Relaxed structures: MnFeRhGe

Biaxial strain was applied to MnFeRhGe in the (111) plane. Positive strain is tensile. The atoms and the rest of the lattice relaxed, so that the only stress is the imposed one.

MnFeRhGe (F-43m), spin-polarized, relaxed in r2SCAN (our DFT code):
{"group": "F-43m", "cell": {"a": 5.869}, "sites": [["Fe", "4d", 0.25, 0.25, 0.75], ["Ge", "4b", 0, 0, 0.5], ["Mn", "4a", 0, 0, 0], ["Rh", "4c", 0.25, 0.25, 0.25]]}

MnFeRhGe (F-43m), -0.8% biaxial strain in the (111) plane, spin-polarized, relaxed in PBEsol (VASP):
{"group": "R3m", "cell": {"a": 4.082, "c": 10.145}, "sites": [["Fe", "3a", 0, 0, 0.2497], ["Ge", "3a", 0, 0, 0.5008], ["Mn", "3a", 0, 0, 0.9993], ["Rh", "3a", 0, 0, 0.7503]]}

MnFeRhGe (F-43m), -0.8% biaxial strain in the (111) plane, spin-polarized, relaxed in r2SCAN (our DFT code):
{"group": "R3m", "cell": {"a": 4.117, "c": 10.225}, "sites": [["Fe", "3a", 0, 0, 0.7505], ["Ge", "3a", 0, 0, 0.4993], ["Mn", "3a", 0, 0, 0.0005], ["Rh", "3a", 0, 0, 0.2497]]}

MnFeRhGe (F-43m), -1.6% biaxial strain in the (111) plane, spin-polarized, relaxed in PBEsol (VASP):
{"group": "R3m", "cell": {"a": 4.049, "c": 10.217}, "sites": [["Fe", "3a", 0, 0, 0.7506], ["Ge", "3a", 0, 0, 0.4984], ["Mn", "3a", 0, 0, 0.0015], ["Rh", "3a", 0, 0, 0.2495]]}

MnFeRhGe (F-43m), -1.6% biaxial strain in the (111) plane, spin-polarized, relaxed in r2SCAN (our DFT code):
{"group": "R3m", "cell": {"a": 4.084, "c": 10.292}, "sites": [["Fe", "3a", 0, 0, 0.751], ["Ge", "3a", 0, 0, 0.4985], ["Mn", "3a", 0, 0, 0.001], ["Rh", "3a", 0, 0, 0.2494]]}

MnFeRhGe (F-43m), -2.4% biaxial strain in the (111) plane, spin-polarized, relaxed in PBEsol (VASP):
{"group": "R3m", "cell": {"a": 4.016, "c": 10.296}, "sites": [["Fe", "3a", 0, 0, 0.2491], ["Ge", "3a", 0, 0, 0.5026], ["Mn", "3a", 0, 0, 0.9976], ["Rh", "3a", 0, 0, 0.7507]]}

MnFeRhGe (F-43m), -2.4% biaxial strain in the (111) plane, spin-polarized, relaxed in r2SCAN (our DFT code):
{"group": "R3m", "cell": {"a": 4.05, "c": 10.367}, "sites": [["Fe", "3a", 0, 0, 0.2485], ["Ge", "3a", 0, 0, 0.5024], ["Mn", "3a", 0, 0, 0.9983], ["Rh", "3a", 0, 0, 0.7508]]}

MnFeRhGe (F-43m), -2.4% biaxial strain in the (111) plane, other dimensions held, spin-polarized, relaxed in PBEsol (VASP):
{"group": "R3m", "cell": {"a": 4.016, "c": 10.08}, "sites": [["Fe", "3a", 0, 0, 0.2496], ["Ge", "3a", 0, 0, 0.5013], ["Mn", "3a", 0, 0, 0.9988], ["Rh", "3a", 0, 0, 0.7503]]}

MnFeRhGe (F-43m), -2.4% biaxial strain in the (111) plane, other dimensions held, spin-polarized, relaxed in r2SCAN (our DFT code):
{"group": "R3m", "cell": {"a": 4.05, "c": 10.166}, "sites": [["Fe", "3a", 0, 0, 0.2493], ["Ge", "3a", 0, 0, 0.5012], ["Mn", "3a", 0, 0, 0.9991], ["Rh", "3a", 0, 0, 0.7504]]}
